Trigonal BaFeGeO6 from first principles

BaFeGeO6 was built from BaRuGeO6 (P312) by replacing Ru by Fe.

VASP relaxed the cell in r2SCAN, with PBE PAW potentials (O, Fe, Ge_d, Ba_sv_GW), a 520 eV cutoff, Gaussian smearing of 0.1 eV. That geometry also served for PBEsol+SOC (VASP). A copy was also relaxed with PBEsol (Quantum ESPRESSO).

Computing times, on virtual CPUs of a shared AMD EPYC server
Method | k-points | One run
r2SCAN (VASP) | 7×7×6 | not given
r2SCAN (GPAW) | 7×7×6 | 5.5 min on 8 CPUs
PBEsol (Quantum ESPRESSO) | 7×7×6 | not given
PBEsol+SOC (VASP) | 7×7×6 | not given
rSCAN (VASP) | 7×7×6 | not given
TASK (VASP) | 7×7×6 | not given
PBEsol+DMFT (w2dynamics) | 8×8×6 | not given
One run is the wall time to compute the 9-atom cell from scratch, at fixed geometry with those k-points, plus any analysis of its bands, orbitals and charges, which differs between methods. DMFT's k-points and times are for primitive cells, which can have fewer atoms, and one run covers its bands and all the iterations of its loop.

r2SCAN tends to overstate a metal's moments. r2SCAN often misses the gap of magnetic compounds like this one. The density of states is a broadened average over interpolated bands, and can be 20% or more from the value at the Fermi level itself. The spins were started parallel, and another order may lie lower.

data_BaFeGeO6
_symmetry_space_group_name_H-M 'P312'
_symmetry_Int_Tables_number 149
_cell_length_a 4.959
_cell_length_b 4.959
_cell_length_c 5.781
_cell_angle_alpha 90
_cell_angle_beta 90
_cell_angle_gamma 120
loop_
_atom_site_label
_atom_site_fract_x
_atom_site_fract_y
_atom_site_fract_z
O1 0.398 0.0061 0.3145
Ge1 0.3333 0.6667 0.5
Fe1 0.6667 0.3333 0.5
Ba1 0 0 0

Method | Formation energy (eV/atom) | Spin moment per atom (μB) | Volume per atom (Å³) | Density of states at E_F (states/eV per atom)
r2SCAN | −1.747 | 0.22 | 13.68 | 0.53
PBEsol | −1.684 | 0.22 | 13.54 | 0.43
PBEsol+SOC | n/a | 0.22 | n/a | 0.47

It has no band gap in r2SCAN, and the states at the Fermi level are mainly O p. In GPAW, r2SCAN gives a density of states at E_F of 0.47 states/eV per atom. The hybrid HSE06 in the program VASP has no result, as it failed a test of convergence. Dynamical mean-field theory (PBEsol+DMFT in w2dynamics; U = 7.2 eV and J = 0.82 eV on Fe d; a static U of 8 eV on O p) describes the paramagnet at 600 K. Such results depend on U and J, and some true Mott insulators stay metals. The paramagnet is a bad metal, in which d electrons of Fe scatter too strongly to form quasiparticles, so it has no mass enhancement. It has unscreened d moments of up to 2.2 μB.

At 0 K, the machine-learned potential SevenNet-l3i5 finds no imaginary vibration in a supercell of 72 atoms.